Relaxed structures: LiTaO3

A uniaxial stress strained LiTaO3 along [0001]. Positive strain is tensile. The atoms and the rest of the lattice relaxed, so that the only stress is the imposed one.

LiTaO3 (R3c), -1.6% uniaxial strain along [0001], relaxed in PBEsol:
{"group": "R3c", "cell": {"a": 5.164, "c": 13.551}, "sites": [["Li", "6a", 0, 0, 0.2223], ["O", "18b", 0.0108, 0.3816, 0.2674], ["Ta", "6a", 0, 0, 0.0038]]}

LiTaO3 (R3c), -0.8% uniaxial strain along [0001], relaxed in PBEsol:
{"group": "R3c", "cell": {"a": 5.152, "c": 13.661}, "sites": [["Li", "6a", 0, 0, 0.2784], ["O", "18b", 0.0482, 0.344, 0.0658], ["Ta", "6a", 0, 0, 0.496]]}

LiTaO3 (R3c), +0.8% uniaxial strain along [0001], relaxed in PBEsol:
{"group": "R3c", "cell": {"a": 5.128, "c": 13.882}, "sites": [["Li", "6a", 0, 0, 0.2203], ["O", "18b", 0.0104, 0.3815, 0.2679], ["Ta", "6a", 0, 0, 0.0041]]}

LiTaO3 (R3c), +1.6% uniaxial strain along [0001], relaxed in PBEsol:
{"group": "R3c", "cell": {"a": 5.116, "c": 13.992}, "sites": [["Li", "6a", 0, 0, 0.2197], ["O", "18b", 0.0103, 0.3815, 0.2681], ["Ta", "6a", 0, 0, 0.0042]]}

LiTaO3 (R3c), +1.6% uniaxial strain along [0001], other dimensions held, relaxed in PBEsol:
{"group": "R3c", "cell": {"a": 5.14, "c": 13.992}, "sites": [["Li", "6a", 0, 0, 0.22], ["O", "18b", 0.0099, 0.3836, 0.268], ["Ta", "6a", 0, 0, 0.0041]]}
